Relaxed structures from a DFT study of Hf on Cu's site in Cu2O (Pn-3m)

They can include metastable forms and reference structures, such as a clean host or a free molecule. Learned potentials proposed many of the starting structures, and made any amorphous part.

A periodic cell (Cu35HfO18, charge +3), relaxed in r2SCAN:
54
Lattice="0 -4.2466 -8.4931 -8.4931 0 4.2466 -4.2466 8.4931 0" pbc="T T T"
Hf -4.228 3.365 -7.621
O -3.287 1.521 -7.492
Cu -2.175 0.26 -6.513
Cu -4.351 -2.077 -6.373
Cu -6.577 4.361 -6.43
Cu -6.343 -0.014 -6.29
O -5.161 3.247 -5.778
Cu -4.233 1.373 -5.637
O -1.158 -0.961 -5.522
O -9.421 3.339 -5.418
O -5.369 -1.125 -5.158
Cu -6.269 2.263 -4.507
Cu -2.092 -2.058 -4.354
Cu -4.238 4.196 -4.394
Cu -8.425 0.146 -4.278
Cu -10.312 2.191 -4.271
Cu -8.343 4.337 -4.29
Cu -6.504 -2.222 -4.207
Cu -2.157 2.027 -4.221
Cu -4.253 -0.219 -3.975
O -7.28 1.24 -3.306
O -7.555 -3.391 -3.21
O -7.285 5.36 -3.174
O -3.158 0.972 -3.056
Cu -8.578 -2.099 -2.276
Cu -6.367 0.052 -2.2
Cu -8.441 2.155 -2.188
Cu -6.253 4.289 -2.083
Cu -10.423 4.364 -2.104
Cu -8.467 6.31 -2.111
Cu -4.247 6.4 -2.121
Cu -1.992 -0.007 -2.011
Cu -4.22 2.115 -2.045
O -5.399 -1.135 -1.141
O -9.569 3.097 -1.053
O -5.252 3.214 -0.975
O -5.159 7.481 -0.869
Cu -6.509 6.324 -0.161
Cu -8.579 0.022 -0.114
Cu -4.368 0.001 -0.089
Cu -10.705 6.297 -0.065
Cu -6.402 2.134 0.006
Cu -2.199 2.273 -0.018
Cu -8.483 4.157 0.022
Cu -4.235 4.396 0.04
O -3.341 1.175 0.938
O -7.532 1.057 1.015
O -11.767 5.256 1.036
O -7.399 5.251 1.06
Cu -6.368 0.034 2.018
Cu -8.523 2.199 2.087
Cu -10.637 4.285 2.135
Cu -8.415 6.431 2.055
O -9.52 3.278 3.216

A periodic cell (Cu35HfO18, charge +1), relaxed in r2SCAN:
54
Lattice="0 -4.2466 -8.4931 -8.4931 0 4.2466 -4.2466 8.4931 0" pbc="T T T"
Hf -5.079 4.252 -7.641
O -3.161 0.659 -7.356
Cu -4.054 -2.281 -6.459
Cu -6.337 -0.012 -6.374
Cu -2.01 -0.248 -6.266
Cu -4.22 1.804 -6.348
O -5.264 3.304 -5.808
Cu -7.202 4.182 -5.713
O -5.247 -1.185 -5.421
O -0.946 -1.184 -5.106
O -9.791 3.068 -5.122
Cu -6.27 2.154 -4.533
Cu -4.361 4.321 -4.481
Cu -6.428 -2.175 -4.368
Cu -4.241 -0.055 -4.348
Cu -8.309 0.167 -4.28
Cu -2.215 -2.22 -4.2
Cu -10.774 1.911 -4.126
Cu -8.817 4.222 -3.997
O -7.59 -3.237 -3.323
O -3.127 0.972 -3.27
O -7.21 1.185 -3.198
O -7.638 5.359 -3.076
Cu -4.197 2.12 -2.301
Cu -8.389 2.174 -2.154
Cu -10.717 4.185 -2.205
Cu -8.191 -1.909 -2.059
Cu -6.262 0.067 -2.065
Cu -1.962 0.071 -2.13
Cu -6.464 4.301 -2.116
Cu -4.301 6.402 -2.054
Cu -4.292 -2.013 -1.944
O -5.303 3.148 -1.26
O -9.558 3.201 -1.132
O -5.269 -0.914 -0.852
O -5.239 7.517 -0.878
Cu -1.927 2.382 -0.263
Cu -6.42 6.173 -0.156
Cu -10.564 2.06 -0.082
Cu -6.254 2.096 -0.067
Cu -4.201 4.017 -0.081
Cu -8.518 4.252 0.005
Cu -10.701 6.456 0.033
Cu -8.428 0.005 0.129
Cu -4.221 -0.103 0.551
O -2.549 1.054 0.883
O -11.884 5.352 0.963
O -7.323 1.128 1.088
O -7.481 5.313 1.118
Cu -8.399 2.311 2.009
Cu -10.674 4.396 1.969
Cu -6.329 -0.011 2.157
Cu -8.58 6.374 2.242
O -9.395 3.539 2.984

A periodic cell (Cu35HfO18, charge +2, atomic moments summing to 0.9 μB), relaxed in r2SCAN:
54
Lattice="0 -4.2466 -8.4931 -8.4931 0 4.2466 -4.2466 8.4931 0" pbc="T T T"
Hf -4.223 3.34 -7.612
O -3.266 1.517 -7.535
Cu -2.168 0.259 -6.52
Cu -4.379 -2.069 -6.373
Cu -6.577 4.395 -6.445
Cu -6.331 -0.033 -6.289
O -5.174 3.273 -5.779
Cu -4.222 1.353 -5.649
O -1.155 -0.963 -5.514
O -9.363 3.336 -5.46
O -5.381 -1.144 -5.124
Cu -6.237 2.25 -4.49
Cu -4.219 4.173 -4.382
Cu -2.098 -2.055 -4.35
Cu -8.432 0.15 -4.272
Cu -10.289 2.194 -4.319
Cu -8.327 4.337 -4.302
Cu -6.526 -2.232 -4.195
Cu -2.166 2.03 -4.216
Cu -4.259 -0.23 -3.942
O -7.288 1.24 -3.298
O -7.577 -3.396 -3.208
O -7.297 5.371 -3.171
O -3.156 0.973 -3.032
Cu -8.609 -2.123 -2.273
Cu -6.386 0.053 -2.185
Cu -8.448 2.159 -2.187
Cu -6.267 4.287 -2.093
Cu -10.424 4.375 -2.102
Cu -8.482 6.316 -2.108
Cu -4.217 6.433 -2.124
Cu -1.991 0.009 -1.987
Cu -4.229 2.122 -2.044
O -5.406 -1.128 -1.132
O -9.57 3.101 -1.05
O -5.277 3.208 -0.98
O -5.138 7.501 -0.875
Cu -6.51 6.333 -0.202
Cu -8.583 0.004 -0.088
Cu -4.373 0.009 -0.085
Cu -10.711 6.299 -0.06
Cu -6.42 2.124 0.008
Cu -2.212 2.282 -0.025
Cu -8.482 4.152 0.018
Cu -4.263 4.39 0.05
O -3.367 1.204 0.932
O -7.536 1.047 1.035
O -7.367 5.228 1.027
O -11.767 5.258 1.044
Cu -6.343 0.037 2.02
Cu -8.364 6.417 2.017
Cu -8.526 2.192 2.101
Cu -10.63 4.293 2.138
O -9.52 3.281 3.218

A periodic cell (Cu35HfO18, charge +1), relaxed in r2SCAN:
54
Lattice="0 -4.2466 -8.4931 -8.4931 0 4.2466 -4.2466 8.4931 0" pbc="T T T"
O -3.199 0.893 -7.412
Cu -6.188 0.197 -6.464
Cu -2.106 -0.116 -6.311
Cu -4.168 2.038 -6.33
Cu -4.38 -2.231 -6.152
Cu -6.436 4.056 -6.171
O -0.929 -1.129 -5.301
O -9.411 2.868 -5.282
O -5.186 -0.862 -5.238
O -5.141 3.151 -5.22
Cu -8.152 -0.082 -4.749
Cu -2.011 -2.157 -4.204
Cu -6.248 -1.953 -4.153
Cu -4.069 0.153 -4.19
Cu -10.542 1.856 -4.236
Cu -6.306 2.081 -4.211
Cu -8.442 4.085 -4.245
Cu -4.102 4.192 -4.091
O -7.559 -3.212 -3.53
O -7.51 1.008 -3.268
O -7.36 5.225 -3.226
O -3.042 1.222 -3.095
Cu -10.736 4.208 -2.418
Cu -4.227 -2.135 -2.275
Cu -8.459 -2.269 -2.156
Cu -2.251 -0.252 -2.248
Cu -6.487 -0.078 -2.203
Cu -8.561 2.112 -2.232
Cu -6.358 4.097 -2.13
Cu -4.288 2.055 -2.005
Cu -4.053 6.39 -2.015
O -9.599 3.31 -1.254
O -5.432 -1.217 -1.2
O -0.783 -0.746 -1.116
O -5.477 2.982 -0.923
Cu -8.383 4.485 -0.457
Cu -6.106 6.572 -0.166
Cu -4.476 -0.252 0.052
Cu -8.424 -0.119 0.133
Cu -10.465 2.303 0.065
Cu -4.343 4.074 0.071
Cu -10.61 6.237 0.05
Cu -6.536 1.986 0.262
Cu -2.611 1.786 0.412
O -7.221 5.407 0.706
O -11.505 5.168 1.29
O -3.597 0.62 1.427
O -7.534 0.873 1.462
Cu -8.316 3.27 1.55
Cu -8.348 6.154 2.015
Cu -6.24 -0.328 2.121
Cu -10.548 3.955 2.396
Hf -8.591 1.188 3.247
O -9.876 2.638 3.636

A periodic cell (Cu79HfO40, charge +3), relaxed in r2SCAN:
120
Lattice="4.2466 8.4931 8.4931 8.4931 -4.2466 8.4931 4.2466 8.4931 -8.4931" pbc="T T T"
Cu 4.271 8.391 -4.407
Cu 6.341 10.526 -4.256
Cu 6.336 6.276 -4.195
O 5.266 9.42 -3.239
O 5.334 5.207 -3.058
Cu 6.458 4.141 -2.063
Cu 4.266 6.326 -2.051
Cu 8.495 6.29 -2.13
Cu 6.353 8.414 -2.133
Cu 8.512 10.653 -2.058
Cu 6.433 12.719 -2.034
O 7.46 7.395 -1.068
O 3.103 3.132 -1.024
O 7.512 11.717 -0.92
Cu 2.014 2.013 -0.041
Cu 4.183 4.194 0.03
Cu 8.483 4.221 -0.015
Cu 6.376 6.334 -0.015
Cu 10.528 6.472 -0.013
Cu 8.479 8.528 -0.021
Cu 6.399 10.629 0.079
Cu 8.505 12.894 0.096
Hf 8.498 16.077 0.891
O 0.969 0.825 0.961
O 5.289 5.273 1.034
O 9.435 5.409 1.022
O 9.529 9.642 1.02
O 9.444 14.253 1.041
O 5.281 9.571 1.093
O 5.347 1.043 1.178
Cu 12.726 6.352 1.954
Cu 10.583 12.979 1.995
Cu 2.33 0.164 2.147
Cu 6.351 4.236 2.118
Cu 4.241 6.343 2.111
Cu 8.404 6.458 2.133
Cu 10.597 8.569 2.08
Cu 4.215 2.087 2.187
Cu 8.521 2.114 2.161
Cu 10.395 4.334 2.171
Cu 6.336 8.525 2.184
Cu 8.473 10.616 2.161
Cu 6.421 12.702 2.247
O 11.82 3.194 2.733
Cu 8.518 14.061 2.92
O 11.715 7.455 3.045
O 11.552 11.788 3.063
O 3.141 -1.129 3.224
O 3.148 3.162 3.23
O 7.428 3.189 3.186
O 7.401 7.489 3.277
O 7.416 11.574 3.333
Cu 10.679 2.235 4.01
Cu 10.689 6.375 4.124
Cu 8.575 4.23 4.176
Cu 12.772 8.442 4.196
Cu 10.606 10.659 4.193
Cu 12.706 12.709 4.188
Cu 4.216 -0.051 4.286
Cu 8.573 0.059 4.309
Cu 6.368 2.141 4.272
Cu 4.23 4.229 4.292
Cu 6.329 6.403 4.308
Cu 8.538 8.521 4.302
Cu 6.283 10.551 4.366
Cu 8.489 12.465 4.569
O 9.716 1.192 5.232
O 9.681 5.279 5.203
O 5.255 1.092 5.3
O 13.869 9.439 5.299
O 9.624 9.592 5.348
O 13.8 13.677 5.319
O 5.251 5.343 5.368
O 5.229 9.478 5.437
Cu 8.584 2.191 6.311
Cu 10.699 4.216 6.307
Cu 12.763 6.293 6.337
Cu 8.654 6.375 6.271
Cu 8.454 -2.079 6.399
Cu 10.626 0.035 6.374
Cu 6.346 0.052 6.358
Cu 6.37 4.296 6.391
Cu 4.235 6.488 6.412
Cu 6.436 8.463 6.382
Cu 10.702 8.496 6.368
Cu 12.834 10.494 6.387
Cu 8.498 10.586 6.441
Cu 14.915 12.729 6.457
O 7.403 -0.997 7.442
O 7.479 3.218 7.393
O 11.771 7.413 7.417
O 7.633 7.459 7.358
O 11.677 3.167 7.452
O 11.763 11.532 7.456
O 16.009 11.785 7.659
Cu 14.671 10.581 8.342
Cu 8.49 0.023 8.518
Cu 10.601 2.113 8.519
Cu 6.365 2.207 8.463
Cu 12.736 4.242 8.516
Cu 8.485 4.302 8.495
Cu 6.675 6.317 8.451
Cu 10.692 6.368 8.488
Cu 8.593 8.521 8.515
Cu 12.807 8.435 8.557
Cu 10.664 10.54 8.554
O 9.583 5.338 9.55
O 9.532 1.077 9.606
O 13.862 9.514 9.639
Cu 8.418 2.18 10.586
Cu 10.606 4.235 10.624
Cu 8.495 6.35 10.638
Cu 10.583 -0.017 10.651
Cu 12.74 6.375 10.697
Cu 10.657 8.46 10.729
O 11.669 3.155 11.677
O 11.722 7.427 11.822
Cu 10.652 2.061 12.748
Cu 12.682 4.195 12.812
Cu 10.622 6.321 12.814

A periodic cell (Cu79HfO40, charge +1), relaxed in r2SCAN:
120
Lattice="4.2466 8.4931 8.4931 8.4931 -4.2466 8.4931 4.2466 8.4931 -8.4931" pbc="T T T"
Cu 6.332 6.498 -4.395
Cu 4.325 8.604 -4.352
Cu 6.34 10.682 -4.282
O 5.275 5.372 -3.375
O 5.319 9.616 -3.184
Cu 6.326 4.287 -2.312
Cu 2.302 4.431 -2.286
Cu 4.221 6.359 -2.212
Cu 6.401 12.672 -2.194
Cu 8.36 6.354 -2.126
Cu 6.348 8.509 -2.127
Cu 8.575 10.452 -2.085
O 3.34 3.3 -1.17
O 7.469 11.601 -1.143
O 7.327 7.406 -1.016
O 11.22 6.873 -0.562
Cu 8.494 12.68 -0.064
Cu 2.274 2.309 0.011
Cu 8.196 4.13 0.038
Cu 4.32 4.303 0.007
Cu 10.555 10.483 0.033
Cu 6.363 10.616 -0.046
Cu 6.255 6.386 0.083
Cu 8.377 8.455 0.093
Cu 9.982 6.124 0.509
O 0.924 1.122 0.692
O 5.249 1.155 1.005
O 5.243 9.585 0.997
O 9.576 13.74 0.977
O 5.249 5.331 1.215
O 9.43 9.535 1.165
O 8.917 5.005 1.492
Cu 2.017 0.117 1.864
Cu 8.496 2.122 1.983
Cu 4.158 2.213 2.043
Cu 8.571 14.869 2.007
Cu 12.746 6.295 2.077
Cu 10.612 12.695 2.083
Cu 10.396 4.173 2.232
Cu 4.157 6.437 2.197
Cu 10.487 8.442 2.216
Cu 6.177 8.56 2.203
Cu 8.324 10.595 2.21
Cu 6.231 4.151 2.251
Cu 8.053 6.326 2.428
O 3.096 -0.847 3.048
O 11.836 3.319 2.987
O 3.13 3.271 3.142
O 7.323 2.975 3.176
O 11.657 7.357 3.155
O 11.675 11.666 3.171
O 7.191 11.617 3.26
O 7.109 7.547 3.421
Cu 8.563 0.253 3.754
Cu 10.777 2.22 4.028
Cu 10.605 6.275 4.214
Cu 12.721 8.46 4.189
Cu 10.612 10.571 4.2
Cu 8.369 12.74 4.169
Cu 12.707 12.795 4.201
Cu 4.231 -0.008 4.256
Cu 6.349 1.909 4.328
Cu 8.389 4.056 4.25
Cu 4.187 4.252 4.301
Cu 8.371 8.512 4.339
Cu 6.16 6.344 4.451
Cu 6.183 10.57 4.46
O 9.654 1.152 5.001
O 9.543 5.143 5.213
O 13.841 9.501 5.236
O 9.601 9.482 5.291
O 13.741 13.866 5.29
O 5.403 0.792 5.458
O 5.19 5.204 5.531
O 5.133 9.498 5.677
Cu 8.607 -0.912 5.778
Cu 8.513 1.98 6.242
Cu 14.656 12.541 6.248
Cu 10.604 4.146 6.343
Cu 8.57 6.222 6.334
Cu 6.476 8.361 6.314
Cu 8.595 10.634 6.322
Cu 12.781 10.605 6.254
Cu 6.344 4.066 6.434
Cu 12.733 6.393 6.403
Cu 10.651 8.444 6.396
Cu 4.274 6.484 6.532
Cu 6.374 -0.316 6.652
O 11.614 11.653 7.215
O 7.444 2.946 7.42
O 11.649 3.095 7.439
O 7.555 7.328 7.398
Hf 8.334 -2.97 7.493
O 11.695 7.429 7.523
O 16.077 12.095 7.453
Cu 8.837 -0.064 7.925
Cu 6.46 6.262 8.428
Cu 12.844 8.566 8.421
Cu 10.579 10.629 8.363
Cu 15.024 10.878 8.424
Cu 10.508 2.051 8.464
Cu 8.439 4.116 8.463
Cu 12.666 4.234 8.469
Cu 10.562 6.355 8.518
Cu 8.503 8.493 8.465
O 13.956 9.696 9.379
O 9.376 0.962 9.454
O 9.396 5.312 9.511
Cu 10.497 -0.01 10.538
Cu 12.661 6.394 10.538
Cu 8.381 6.475 10.543
Cu 14.854 8.513 10.523
Cu 8.396 2.059 10.553
Cu 10.501 4.31 10.591
Cu 10.512 8.527 10.55
O 11.61 7.477 11.587
O 11.608 3.331 11.695
Cu 10.594 2.192 12.733
Cu 10.621 6.452 12.778
Cu 12.636 4.317 12.875

A periodic cell (Cu79HfO40, charge +2, atomic moments summing to 0.9 μB), relaxed in r2SCAN:
120
Lattice="4.2466 8.4931 8.4931 8.4931 -4.2466 8.4931 4.2466 8.4931 -8.4931" pbc="T T T"
Cu 4.263 8.341 -4.401
Cu 6.316 10.498 -4.281
Cu 6.315 6.267 -4.188
O 5.252 9.401 -3.245
O 5.34 5.178 -3.033
Cu 6.478 4.129 -2.054
Cu 8.495 6.298 -2.13
Cu 6.345 8.401 -2.137
Cu 8.493 10.66 -2.071
Cu 6.436 12.716 -2.063
Cu 4.28 6.315 -2.046
O 7.455 7.396 -1.062
O 3.111 3.119 -1.024
O 7.497 11.718 -0.929
Cu 2.016 2.01 -0.038
Cu 4.176 4.198 0.033
Cu 8.487 4.238 -0.03
Cu 6.364 6.343 -0.002
Cu 10.511 6.496 -0.016
Cu 8.465 8.547 -0.026
Cu 6.388 10.625 0.068
Cu 8.489 12.887 0.109
Hf 8.5 16.082 0.877
O 0.956 0.842 0.965
O 5.274 5.28 1.048
O 9.402 5.444 1.013
O 9.506 9.674 1.011
O 9.462 14.265 1.001
O 5.27 9.571 1.086
O 5.35 1.071 1.174
Cu 12.689 6.355 1.941
Cu 10.581 8.59 2.05
Cu 10.578 12.976 1.989
Cu 2.332 0.17 2.145
Cu 8.544 2.093 2.127
Cu 6.349 4.227 2.109
Cu 10.377 4.343 2.137
Cu 4.221 6.361 2.108
Cu 8.367 6.478 2.126
Cu 4.203 2.103 2.173
Cu 6.316 8.528 2.186
Cu 8.446 10.62 2.179
Cu 6.417 12.668 2.249
O 11.8 3.208 2.7
Cu 8.506 14.035 2.878
O 11.686 7.473 3.025
O 7.434 3.159 3.149
O 11.56 11.787 3.059
O 3.13 -1.13 3.23
O 3.113 3.154 3.215
O 7.375 7.496 3.288
O 7.375 11.53 3.375
Cu 10.699 2.191 3.987
Cu 8.571 4.2 4.145
Cu 10.67 6.376 4.096
Cu 6.361 2.139 4.25
Cu 12.763 8.442 4.168
Cu 10.601 10.667 4.185
Cu 12.705 12.718 4.183
Cu 4.206 -0.047 4.279
Cu 8.573 0.06 4.304
Cu 4.183 4.227 4.278
Cu 6.311 6.378 4.289
Cu 8.517 8.527 4.308
Cu 6.252 10.5 4.396
Cu 8.476 12.455 4.574
O 9.716 1.18 5.24
O 9.679 5.254 5.164
O 5.241 1.105 5.287
O 5.23 5.321 5.343
O 13.873 9.431 5.262
O 9.631 9.586 5.338
O 13.8 13.692 5.314
O 5.2 9.443 5.474
Cu 8.691 6.371 6.242
Cu 6.33 0.069 6.35
Cu 8.583 2.186 6.305
Cu 10.698 4.2 6.275
Cu 12.763 6.283 6.329
Cu 8.438 -2.079 6.406
Cu 10.624 0.019 6.379
Cu 6.356 4.282 6.367
Cu 4.263 6.495 6.403
Cu 6.448 8.443 6.386
Cu 10.714 8.492 6.352
Cu 12.848 10.488 6.36
Cu 8.51 10.578 6.44
Cu 14.919 12.751 6.456
O 7.686 7.459 7.333
O 7.389 -0.981 7.431
O 7.473 3.218 7.375
O 11.678 3.171 7.434
O 11.779 7.412 7.405
O 11.794 11.52 7.449
O 16.032 11.803 7.632
Cu 14.7 10.568 8.294
Cu 6.672 6.341 8.408
Cu 8.486 0.031 8.504
Cu 10.601 2.123 8.5
Cu 6.35 2.226 8.452
Cu 12.725 4.243 8.509
Cu 8.473 4.312 8.471
Cu 10.678 6.387 8.47
Cu 12.823 8.438 8.534
Cu 8.621 8.527 8.506
Cu 10.671 10.554 8.546
O 9.562 5.363 9.524
O 9.529 1.088 9.585
O 13.894 9.5 9.605
Cu 10.569 -0.01 10.634
Cu 8.421 2.184 10.577
Cu 10.585 4.259 10.592
Cu 8.482 6.367 10.631
Cu 12.735 6.382 10.69
Cu 10.673 8.498 10.722
O 11.642 3.185 11.656
O 11.716 7.44 11.81
Cu 10.635 2.07 12.712
Cu 12.655 4.199 12.813
Cu 10.617 6.333 12.802

A periodic cell (Cu35HfO18, charge +1), relaxed in r2SCAN:
54
Lattice="0 -4.2466 -8.4931 -8.4931 0 4.2466 -4.2466 8.4931 0" pbc="T T T"
O -3.35 0.698 -7.186
Cu -4.18 -2.057 -6.508
Cu -6.457 4.28 -6.44
Cu -2.059 -0.173 -6.202
Cu -4.351 1.941 -6.239
O -5.305 -1.012 -5.384
O -5.447 3.147 -5.372
O -0.873 -1.156 -5.195
O -10.192 3.16 -5.073
Cu -8.499 4.448 -4.904
Cu -4.338 4.248 -4.384
Cu -2.096 -2.227 -4.267
Cu -4.26 0.01 -4.239
Cu -6.474 2.173 -4.182
Cu -6.347 -1.894 -4.106
Cu -8.499 0.244 -4.137
Cu -2.196 2.173 -4.146
Cu -10.829 1.889 -3.904
O -7.495 -3.271 -3.386
O -7.548 5.175 -3.365
O -3.19 1.026 -3.1
O -7.432 1.159 -2.957
Cu -4.266 -2.206 -2.278
Cu -8.431 -2.178 -2.189
Cu -6.502 4.226 -2.176
Cu -4.566 6.194 -2.188
Cu -6.3 -0.035 -2.115
Cu -4.346 2.088 -2.1
Cu -10.844 4.151 -2.092
Cu -2.017 0.058 -2.037
Cu -8.557 2.152 -1.89
O -5.158 -1.098 -1.125
O -5.518 3.106 -1.073
O -9.656 3.288 -0.946
O -5.122 7.524 -0.918
Cu -3.931 0.035 -0.259
Cu -1.964 2.362 -0.149
Cu -4.429 4.1 0.048
Cu -10.57 6.46 -0.004
Cu -8.516 4.334 0.095
Cu -6.323 6.486 0.109
Cu -8.402 -0.092 0.234
Cu -6.534 2.177 0.245
O -2.976 1.23 0.843
O -11.822 5.404 0.895
O -7.524 5.502 1.147
Cu -5.56 0.146 1.455
O -7.479 0.952 1.53
Cu -10.722 4.491 2.04
Cu -8.492 2.47 2.083
Cu -6.437 4.334 2.11
Cu -8.731 6.596 2.183
O -9.534 3.611 3.117
Hf -7.611 -0.012 3.383

A periodic cell (Cu35HfO18, charge +3), relaxed in HSE06:
54
Lattice="0 -4.2466 -8.4931 -8.4931 0 4.2466 -4.2466 8.4931 0" pbc="T T T"
Hf -4.23 3.36 -7.617
O -3.275 1.515 -7.504
Cu -2.139 0.241 -6.538
Cu -4.332 -2.053 -6.383
Cu -6.575 4.371 -6.44
Cu -6.361 -0.041 -6.303
O -5.182 3.254 -5.772
Cu -4.229 1.377 -5.655
O -1.137 -0.958 -5.504
O -9.402 3.34 -5.42
O -5.352 -1.1 -5.168
Cu -6.295 2.272 -4.486
Cu -4.242 4.228 -4.404
Cu -2.079 -2.044 -4.338
Cu -8.439 0.121 -4.271
Cu -10.34 2.192 -4.329
Cu -8.354 4.349 -4.283
Cu -6.482 -2.224 -4.22
Cu -2.136 2.041 -4.208
Cu -4.256 -0.2 -3.982
O -7.304 1.219 -3.308
O -7.533 -3.395 -3.199
O -7.297 5.378 -3.176
O -3.164 0.988 -3.087
Cu -8.56 -2.105 -2.247
Cu -6.389 0.042 -2.191
Cu -8.427 2.153 -2.18
Cu -4.234 2.124 -2.079
Cu -10.445 4.337 -2.067
Cu -6.275 4.275 -2.109
Cu -8.473 6.329 -2.112
Cu -4.239 6.414 -2.127
Cu -2.016 0.014 -1.999
O -5.393 -1.127 -1.139
O -9.556 3.086 -1.05
O -5.265 3.215 -0.998
O -5.187 7.469 -0.86
Cu -8.555 0.018 -0.098
Cu -4.359 0.007 -0.092
Cu -6.506 6.304 -0.127
Cu -6.4 2.129 0.001
Cu -2.183 2.24 -0.027
Cu -8.489 4.152 0.026
Cu -4.241 4.395 0.019
Cu -10.696 6.326 -0.044
O -3.337 1.177 0.939
O -7.518 1.057 1.032
O -11.759 5.269 1.033
O -7.409 5.235 1.068
Cu -6.364 0.05 2.047
Cu -8.428 6.411 2.046
Cu -8.521 2.158 2.127
Cu -10.637 4.276 2.121
O -9.532 3.272 3.214

A periodic cell (Cu35HfO18, charge +2, net moment 1 μB), relaxed in HSE06:
54
Lattice="0 -4.2466 -8.4931 -8.4931 0 4.2466 -4.2466 8.4931 0" pbc="T T T"
O -3.252 1.514 -7.562
Hf -4.226 3.342 -7.615
Cu -2.149 0.241 -6.534
Cu -6.576 4.412 -6.475
Cu -4.36 -2.04 -6.366
Cu -6.361 -0.056 -6.294
O -5.202 3.294 -5.781
Cu -4.231 1.371 -5.68
O -1.137 -0.958 -5.494
O -9.345 3.352 -5.459
O -5.377 -1.13 -5.126
Cu -6.263 2.256 -4.473
Cu -10.322 2.22 -4.369
Cu -4.224 4.198 -4.396
Cu -2.083 -2.04 -4.332
Cu -8.437 0.126 -4.264
Cu -8.333 4.357 -4.296
Cu -6.505 -2.249 -4.203
Cu -2.143 2.037 -4.197
Cu -4.264 -0.203 -3.954
O -7.312 1.22 -3.294
O -7.561 -3.396 -3.187
O -7.301 5.386 -3.169
O -3.154 0.979 -3.044
Cu -8.585 -2.115 -2.238
Cu -6.397 0.044 -2.183
Cu -8.436 2.157 -2.177
Cu -4.241 2.121 -2.072
Cu -10.444 4.344 -2.074
Cu -6.282 4.273 -2.114
Cu -8.479 6.331 -2.106
Cu -4.205 6.419 -2.128
Cu -2.001 0.018 -1.977
O -5.398 -1.124 -1.132
O -9.557 3.089 -1.047
O -5.285 3.208 -1.003
O -5.162 7.465 -0.876
Cu -6.508 6.306 -0.152
Cu -8.556 0.014 -0.09
Cu -4.366 0.02 -0.096
Cu -6.412 2.122 0.002
Cu -2.197 2.265 -0.028
Cu -8.489 4.144 0.015
Cu -4.272 4.385 0.037
Cu -10.694 6.323 -0.04
O -3.376 1.22 0.925
O -7.52 1.047 1.042
O -7.401 5.213 1.044
O -11.747 5.259 1.035
Cu -6.341 0.047 2.037
Cu -8.393 6.405 2.02
Cu -8.518 2.154 2.132
Cu -10.626 4.275 2.126
O -9.521 3.274 3.217

A periodic cell (Cu35HfO18, charge +1), relaxed in HSE06:
54
Lattice="0 -4.2466 -8.4931 -8.4931 0 4.2466 -4.2466 8.4931 0" pbc="T T T"
O -3.192 0.91 -7.433
Cu -6.143 0.219 -6.469
Cu -2.077 -0.103 -6.358
Cu -4.147 2.078 -6.366
Cu -4.37 -2.245 -6.158
Cu -6.444 4.031 -6.19
O -0.949 -1.129 -5.314
O -5.147 -0.862 -5.264
O -9.385 2.88 -5.24
O -5.145 3.146 -5.241
Cu -8.146 -0.068 -4.668
Cu -2.018 -2.186 -4.245
Cu -6.229 -1.944 -4.203
Cu -4.083 0.171 -4.211
Cu -10.532 1.871 -4.232
Cu -6.291 2.089 -4.2
Cu -8.41 4.094 -4.205
Cu -4.122 4.189 -4.108
O -7.534 -3.173 -3.542
O -7.478 1.042 -3.217
O -7.34 5.246 -3.195
O -3.071 1.244 -3.133
Cu -10.721 4.244 -2.412
Cu -4.241 -2.147 -2.262
Cu -2.224 -0.156 -2.263
Cu -8.471 -2.206 -2.217
Cu -6.471 -0.061 -2.165
Cu -8.532 2.132 -2.176
Cu -6.335 4.124 -2.091
Cu -4.306 2.066 -2.018
Cu -4.091 6.372 -2.036
O -5.452 -1.251 -1.198
O -0.816 -0.759 -1.151
O -9.593 3.333 -1.24
O -5.468 2.98 -0.903
O -1.463 2.554 -0.629
Cu -8.401 4.49 -0.406
Cu -6.128 6.584 -0.155
Cu -4.49 -0.289 0.038
Cu -10.491 2.29 0.008
Cu -10.632 6.194 0.034
Cu -8.448 -0.123 0.125
Cu -4.322 4.08 0.056
Cu -6.509 1.929 0.249
Cu -2.625 1.661 0.405
O -7.234 5.411 0.733
O -11.533 5.155 1.281
O -3.641 0.569 1.439
O -7.511 0.825 1.446
Cu -8.263 3.287 1.617
Cu -8.355 6.171 2.029
Cu -6.226 -0.315 2.194
Cu -10.594 3.927 2.401
Hf -8.589 1.18 3.24

A periodic cell (Cu35HfO18, charge +3), relaxed in DD-RSH-CAM:
54
Lattice="0 -4.2466 -8.4931 -8.4931 0 4.2466 -4.2466 8.4931 0" pbc="T T T"
Hf -4.232 3.365 -7.615
O -3.282 1.537 -7.51
Cu -2.126 0.246 -6.54
Cu -6.578 4.383 -6.452
Cu -4.329 -2.04 -6.391
Cu -6.37 -0.048 -6.294
O -5.182 3.26 -5.792
Cu -4.232 1.373 -5.647
O -1.125 -0.956 -5.49
O -9.394 3.351 -5.421
O -5.344 -1.091 -5.172
Cu -6.316 2.279 -4.488
Cu -4.24 4.242 -4.412
Cu -2.069 -2.038 -4.331
Cu -8.446 0.106 -4.271
Cu -10.344 2.199 -4.345
Cu -8.353 4.357 -4.284
Cu -6.475 -2.239 -4.232
Cu -2.127 2.036 -4.198
Cu -4.254 -0.194 -3.989
O -7.321 1.204 -3.311
O -7.524 -3.412 -3.188
O -7.295 5.381 -3.182
O -3.169 0.99 -3.094
Cu -8.549 -2.105 -2.239
Cu -6.393 0.035 -2.198
Cu -8.424 2.14 -2.173
Cu -4.244 2.127 -2.092
Cu -6.28 4.269 -2.125
Cu -8.467 6.332 -2.121
Cu -4.237 6.416 -2.129
Cu -2.019 0.024 -1.984
Cu -10.434 4.326 -2.049
O -5.385 -1.128 -1.149
O -9.546 3.068 -1.038
O -5.274 3.218 -1.014
O -5.199 7.45 -0.84
Cu -8.545 0.021 -0.087
Cu -4.362 0.016 -0.103
Cu -6.518 6.282 -0.113
Cu -6.399 2.134 -0.001
Cu -2.187 2.24 -0.027
Cu -8.491 4.137 0.041
Cu -4.245 4.401 0.004
Cu -10.683 6.334 -0.045
O -3.344 1.185 0.929
O -7.512 1.063 1.041
O -11.746 5.279 1.027
O -7.422 5.222 1.089
Cu -6.36 0.057 2.053
Cu -8.523 2.147 2.144
Cu -10.637 4.277 2.116
Cu -8.433 6.412 2.051
O -9.542 3.267 3.215
